Crystal record: Mn7PbO12 (Im-3)

The starting structure is Materials Project mp-1105431.

VASP relaxed the atoms and the lattice in PBE+U, with PBE PAW potentials (O, Mn_pv, Pb_d), a 520 eV cutoff, Gaussian smearing of 0.05 eV, U = 3.9 eV on Mn d and 4×4×4 k-points along the computed cell's own vectors. r2SCAN was run once at that geometry, with no U, from the same starting spins. The spins are collinear and spin–orbit coupling is left out, so no moment has an orbital part. An atom's moment is the part within a sphere round it, so the atoms' moments needn't add up to the cell's. In a test, such moments on V to Ni lay typically 0.2 to 0.4 μB from measured ordered moments. In a test, a search of spin orders like the one below ended with antiparallel spins for three in four known antiferromagnets, and with parallel ones for seven in eight ferromagnets.

Computing times, on virtual CPUs of a shared server
Method | k-points | Work | Runs | Total CPU time
PBE+U (VASP) | 4×4×4 | 1 cell of 20 atoms, relaxed | 5 | 1.8 h
r2SCAN (VASP) | 4×4×4 | 1 cell of 20 atoms, fixed geometry | 1 | 19 min
A total includes any relaxation, mostly from another method's geometry, and further runs for band edges, spin states, other properties or references, whose cells and meshes can differ.

In a metal, r2SCAN tends to overstate moments. The PBE+U formation energy is against the pure elements, each relaxed by the same method but with no U on Mn. It includes the fitted corrections of Wang et al. (2021) that the Materials Project uses: −0.687 eV for each O and −1.668 eV for each Mn. In a test on known compounds, such values lay typically 0.05 eV per atom from measured enthalpies, and over 0.18 in one case of ten. It doesn't show whether the crystal is stable against other compounds.

The crystal is cubic (Im-3). Its 20-atom cell in JSON:
{"lattice_angstrom": [[-3.7781, 3.7781, 3.7781], [3.7781, -3.7781, 3.7781], [3.7781, 3.7781, -3.7781]], "species": ["O", "O", "O", "O", "O", "O", "O", "O", "O", "O", "O", "O", "Mn", "Mn", "Mn", "Mn", "Mn", "Mn", "Mn", "Pb"], "fractional": [[0.1812, 0.8674, 0.6861], [0.8188, 0.1326, 0.3139], [0.8188, 0.5049, 0.6861], [0.1812, 0.4951, 0.3139], [0.8674, 0.6861, 0.1812], [0.1326, 0.3139, 0.8188], [0.5049, 0.6861, 0.8188], [0.4951, 0.3139, 0.1812], [0.6861, 0.1812, 0.8674], [0.3139, 0.8188, 0.1326], [0.6861, 0.8188, 0.5049], [0.3139, 0.1812, 0.4951], [0.5, 0.0, 0.5], [0.0, 0.5, 0.5], [0.5, 0.5, 0.0], [0.0, 0.0, 0.5], [0.5, 0.0, 0.0], [0.0, 0.5, 0.0], [0.5, 0.5, 0.5], [0.0, 0.0, 0.0]]}

Spin moments in μB, in the same order of atoms:
PBE+U: −0.10 −0.10 −0.10 −0.10 −0.10 −0.10 −0.10 −0.10 −0.10 −0.10 −0.10 −0.10 4.01 4.01 4.01 3.86 3.86 3.86 3.86 0.02
r2SCAN: −0.01 −0.01 −0.01 −0.01 −0.01 −0.01 −0.01 −0.01 −0.01 −0.01 −0.01 −0.01 3.88 3.88 3.88 3.65 3.65 3.65 3.65 0.02

Net spin moment of the 20-atom cell: PBE+U gives 27.00 μB, r2SCAN gives 26.99 μB
Formation energy: PBE+U gives −1.916 eV/atom
Volume: PBE+U gives 10.79 Å³ per atom

In PBE+U the state given has parallel spins, and no gap or one of under 0.1 eV. Its spins started with sizes of 5 μB on Mn. The crystal was first relaxed from a start with parallel spins, and two other patterns of signs were then tried at that geometry. The first state is the one given. The nearest other had antiparallel spins that don't cancel, with a net moment of 3.00 μB for this cell, and lay 90 meV per atom of Mn above it. An order that wasn't tried may lie lower. The relaxation kept the symmetry of the atoms and their starting spins. Any distortions of under 0.02 Å were then averaged out.